Relaxed structures: Zn5S2Se3

In Zn5S2Se3, every Zn atom was replaced by Mg, Cd or Hg. Each began in the structure of Zn5S2Se3, and the atoms and the lattice relaxed within its symmetry.

Zn5S2Se3 (I-4m2), relaxed in optB86b-vdW (VASP):
{"group": "I-4m2", "cell": {"a": 3.946, "c": 27.862}, "sites": [["S", "4f", 0, 0.5, 0.6511], ["Se", "2c", 0, 0.5, 0.25], ["Se", "4f", 0, 0.5, 0.0522], ["Zn", "2a", 0, 0, 0], ["Zn", "4e", 0, 0, 0.1979], ["Zn", "4e", 0, 0, 0.3956]]}

Mg5S2Se3 (I-4m2), relaxed in optB86b-vdW (VASP):
{"group": "I-4m2", "cell": {"a": 4.133, "c": 29.125}, "sites": [["Mg", "2b", 0, 0, 0.5], ["Mg", "4e", 0, 0, 0.1045], ["Mg", "4e", 0, 0, 0.3021], ["S", "4f", 0, 0.5, 0.1512], ["Se", "2d", 0, 0.5, 0.75], ["Se", "4f", 0, 0.5, 0.5523]]}

Cd5S2Se3 (I-4m2), relaxed in PBE (Quantum ESPRESSO):
{"group": "I-4m2", "cell": {"a": 4.313, "c": 30.457}, "sites": [["Cd", "2a", 0, 0, 0], ["Cd", "4e", 0, 0, 0.1981], ["Cd", "4e", 0, 0, 0.396], ["S", "4f", 0, 0.5, 0.651], ["Se", "2c", 0, 0.5, 0.25], ["Se", "4f", 0, 0.5, 0.052]]}

Cd5S2Se3 (I-4m2), relaxed in optB86b-vdW (VASP):
{"group": "I-4m2", "cell": {"a": 4.275, "c": 30.168}, "sites": [["Cd", "2b", 0, 0, 0.5], ["Cd", "4e", 0, 0, 0.1041], ["Cd", "4e", 0, 0, 0.3019], ["S", "4f", 0, 0.5, 0.1511], ["Se", "2d", 0, 0.5, 0.75], ["Se", "4f", 0, 0.5, 0.5521]]}

Hg5S2Se3 (I-4m2), relaxed in optB86b-vdW (VASP):
{"group": "I-4m2", "cell": {"a": 4.323, "c": 30.45}, "sites": [["Hg", "2b", 0, 0, 0.5], ["Hg", "4e", 0, 0, 0.1041], ["Hg", "4e", 0, 0, 0.3019], ["S", "4f", 0, 0.5, 0.1511], ["Se", "2d", 0, 0.5, 0.75], ["Se", "4f", 0, 0.5, 0.5521]]}
